Computed properties of Zr2P2TeSe (Imm2)

This crystal was built from Zr2As2TeSe (Imm2) by replacing As by P.

How was it computed?
Structure relaxed by r2SCAN in our DFT code. Relaxed separately: the hybrid HSE06 (our DFT code), PBEsol (our DFT code) and the machine-learned potential PET-OMat-S.

Computing times, on virtual CPUs of a shared AMD EPYC server
Method | k-points | One run
r2SCAN (our DFT code) | 10×10×10 | 2.9 min on 1 CPU
r2SCAN (VASP) | 10×10×10 | not given
PBEsol (our DFT code) | 10×10×10 | 86 s on 1 CPU
MS2 (VASP) | 10×10×10 | not given
HISS+SOC (our DFT code) | 6×6×6 | 2.4 min on 12 CPUs
HSE06 (our DFT code) | 10×10×10 | 62 s on 12 CPUs
PET-OMat-S | n/a | under 1 s on 1 CPU
One run is the wall time to compute the 6-atom cell from scratch, at fixed geometry with those k-points, plus any analysis of its bands, orbitals and charges, which differs between methods.

The formation energy's elemental references include orthorhombic P.

Where are the atoms?
data_Zr2P2TeSe
_symmetry_space_group_name_H-M 'Imm2'
_symmetry_Int_Tables_number 44
_cell_length_a 3.613
_cell_length_b 5.153
_cell_length_c 13.258
_cell_angle_alpha 90
_cell_angle_beta 90
_cell_angle_gamma 90
loop_
_atom_site_label
_atom_site_fract_x
_atom_site_fract_y
_atom_site_fract_z
P1 0 0.2292 0.3764
Se1 0 0.5 0.0906
Zr1 0 0 0.995
Zr2 0 0 0.7563
Te1 0.5 0 0.1665

What is known of its stability?
At 0 K, r2SCAN finds no imaginary vibration at the zone centre.

What does the calculation predict?
Property | Method and value
Formation energy (eV/atom) | r2SCAN gives −1.122, HSE06 gives −1.144, PBEsol gives −1.078, PET-OMat-S gives −0.969
Volume per atom (Å³) | r2SCAN gives 20.57, HSE06 gives 20.12, PBEsol gives 19.79, PET-OMat-S gives 20.60
Bulk modulus (GPa) | PBEsol gives 110, PET-OMat-S gives 89
Shear modulus (GPa) | PBEsol gives 75, PET-OMat-S gives 53
Debye temperature from elasticity (K) | PBEsol gives 421, PET-OMat-S gives 356
Highest TO phonon at Γ (cm⁻¹) | r2SCAN gives 308, PBEsol gives 324, PET-OMat-S gives 296

It has no band gap in r2SCAN. It has none in HSE06 either.